Relaxed structures: WMoS2Te2

The amount of Sb in WMoS2Te2 was varied, by putting it in place of one S atom (next to 3 Mo) in cells of 24 and 12 atoms. In each cell the atoms and the lattice relaxed.

Sb substituting for S (next to 3 Mo) in WMoS2Te2 (P3m1), 12.5% Sb, relaxed in rev-vdW-DF2 (VASP):
{"group": "P3m1", "cell": {"a": 6.745, "c": 13.324}, "sites": [["Mo", "1c", "2/3", "1/3", 0.2714], ["Mo", "3d", 0.1715, 0.343, 0.2708], ["S", "1c", "2/3", "1/3", 0.6154], ["S", "3d", 0.1659, 0.3318, 0.6163], ["S", "3d", 0.5004, 0.0008, 0.3801], ["Sb", "1a", 0, 0, 0.4107], ["Te", "1a", 0, 0, 0.1348], ["Te", "1c", "2/3", "1/3", 0.8698], ["Te", "3d", 0.1668, 0.3336, 0.8705], ["Te", "3d", 0.5012, 0.0024, 0.1262], ["W", "1a", 0, 0, 0.7276], ["W", "3d", 0.5, 0.0001, 0.7263]]}
